Relaxed structures: RuSi

In RuSi, one Ru atom in 16 was replaced by Cr, As or Hf. All runs used one cell of 32 atoms, in which the atoms and the lattice relaxed.

Cr substituting for Ru in RuSi (Pm-3m), 1 in 16, relaxed in r2SCAN (VASP):
{"group": "Fm-3m", "cell": {"a": 11.639}, "sites": [["Cr", "4a", 0, 0, 0], ["Ru", "4b", 0, 0, 0.5], ["Ru", "8c", 0.25, 0.25, 0.25], ["Ru", "24d", 0, 0.25, 0.25], ["Ru", "24e", 0, 0, 0.2521], ["Si", "32f", 0.1215, 0.1215, 0.1215], ["Si", "32f", 0.1253, 0.1253, 0.3747]]}

Cr substituting for Ru in RuSi (Pm-3m), 1 in 16, relaxed in PBEsol (VASP):
{"group": "Fm-3m", "cell": {"a": 11.619}, "sites": [["Cr", "4a", 0, 0, 0], ["Ru", "4b", 0, 0, 0.5], ["Ru", "8c", 0.25, 0.25, 0.25], ["Ru", "24d", 0, 0.25, 0.25], ["Ru", "24e", 0, 0, 0.2521], ["Si", "32f", 0.1218, 0.1218, 0.1218], ["Si", "32f", 0.1253, 0.1253, 0.3747]]}

As substituting for Ru in RuSi (Pm-3m), 1 in 16, relaxed in r2SCAN (VASP):
{"group": "Fm-3m", "cell": {"a": 11.741}, "sites": [["As", "4a", 0, 0, 0], ["Ru", "4b", 0, 0, 0.5], ["Ru", "8c", 0.25, 0.25, 0.25], ["Ru", "24d", 0, 0.25, 0.25], ["Ru", "24e", 0, 0, 0.2509], ["Si", "32f", 0.1237, 0.1237, 0.3763], ["Si", "32f", 0.1293, 0.1293, 0.1293]]}

As substituting for Ru in RuSi (Pm-3m), 1 in 16, relaxed in PBEsol (VASP):
{"group": "Fm-3m", "cell": {"a": 11.72}, "sites": [["As", "4a", 0, 0, 0], ["Ru", "4b", 0, 0, 0.5], ["Ru", "8c", 0.25, 0.25, 0.25], ["Ru", "24d", 0, 0.25, 0.25], ["Ru", "24e", 0, 0, 0.2506], ["Si", "32f", 0.1238, 0.1238, 0.3762], ["Si", "32f", 0.1292, 0.1292, 0.1292]]}

Hf substituting for Ru in RuSi (Pm-3m), 1 in 16, relaxed in r2SCAN (VASP):
{"group": "Fm-3m", "cell": {"a": 11.764}, "sites": [["Hf", "4a", 0, 0, 0], ["Ru", "4b", 0, 0, 0.5], ["Ru", "8c", 0.25, 0.25, 0.25], ["Ru", "24d", 0, 0.25, 0.25], ["Ru", "24e", 0, 0, 0.2527], ["Si", "32f", 0.1231, 0.1231, 0.3769], ["Si", "32f", 0.1297, 0.1297, 0.1297]]}

Hf substituting for Ru in RuSi (Pm-3m), 1 in 16, relaxed in PBEsol (VASP):
{"group": "Fm-3m", "cell": {"a": 11.739}, "sites": [["Hf", "4a", 0, 0, 0], ["Ru", "4b", 0, 0, 0.5], ["Ru", "8c", 0.25, 0.25, 0.25], ["Ru", "24d", 0, 0.25, 0.25], ["Ru", "24e", 0, 0, 0.2524], ["Si", "32f", 0.1233, 0.1233, 0.3767], ["Si", "32f", 0.1295, 0.1295, 0.1295]]}
